VRu2O6 (C2/c)

The starting structure is that of Re2SbO6 (C2/c), with Sb replaced by V, and Re replaced by Ru.

VASP relaxed the atoms and the lattice in PBE+U, with PBE PAW potentials (O, V_pv, Ru_pv), a 520 eV cutoff, Gaussian smearing of 0.05 eV, U = 3.25 eV on V d and 5×5×4 k-points along the computed cell's own vectors. r2SCAN was run once at that geometry, with no U, from the same starting spins. The spins are collinear and spin–orbit coupling is left out, so no moment has an orbital part. An atom's moment is the part within a sphere round it, so the atoms' moments needn't add up to the cell's. In a test, such moments on V to Ni lay typically 0.2 to 0.4 μB from measured ordered moments. In a test, a search of spin orders like the one below ended with antiparallel spins for three in four known antiferromagnets, and with parallel ones for seven in eight ferromagnets.

Computing times, on virtual CPUs of a shared Intel Xeon server
Method | k-points | Work | Runs | Total CPU time
PBE+U (VASP) | 5×5×4 | 1 cell of 18 atoms, relaxed | 5 | 4.5 h
r2SCAN (VASP) | 5×5×4 | 1 cell of 18 atoms, fixed geometry | 1 | 5.9 h
A total includes any relaxation, mostly from another method's geometry, and further runs for band edges, spin states, other properties or references, whose cells and meshes can differ.

In a metal, r2SCAN tends to overstate moments. The PBE+U formation energy is against the pure elements, each relaxed by the same method but with no U on V. It includes the fitted corrections of Wang et al. (2021) that the Materials Project uses: −0.687 eV for each O and −1.700 eV for each V. In a test on known compounds, such values lay typically 0.05 eV per atom from measured enthalpies, and over 0.18 in one case of ten. It doesn't show whether the crystal is stable against other compounds.

The crystal is monoclinic, C2/c (No. 15), with a = 15.518 Å, b = 4.615 Å, c = 5.442 Å, β = 95.0°. These and the sites are of the conventional cell, and the computed one has 18 atoms.

Element | Site | Position | Spin moment in PBE+U (μB) | Spin moment in r2SCAN (μB)
O | 8f | 0.0681, 0.4432, 0.0517 | −0.09 | −0.08
O | 8f | 0.1113, 0.0326, 0.8016 | −0.04 | −0.05
O | 8f | 0.2776, 0.0237, 0.6339 | 0.02 | 0.07
V | 4e | 0, 0.6893, 1/4 | 1.52 | 1.26
Ru | 8f | 0.1748, 0.2335, 0.0918 | −0.01 | 0.11

Net spin moment of the 18-atom cell: PBE+U gives 2.70 μB, r2SCAN gives 2.89 μB
Formation energy: PBE+U gives −1.676 eV/atom
Volume: PBE+U gives 10.78 Å³ per atom

In PBE+U the state given has parallel spins, and no gap or one of under 0.1 eV. Its spins started with sizes of 3 μB on V and 2 μB on Ru. The crystal was first relaxed from a start with parallel spins, and one other pattern of signs was then tried at that geometry. The first state is the one given. The other had antiparallel spins that cancel, and lay 42 meV per atom of V above it. An order that wasn't tried may lie lower. The relaxation kept the symmetry of the atoms and their starting spins. Any distortions of under 0.02 Å were then averaged out.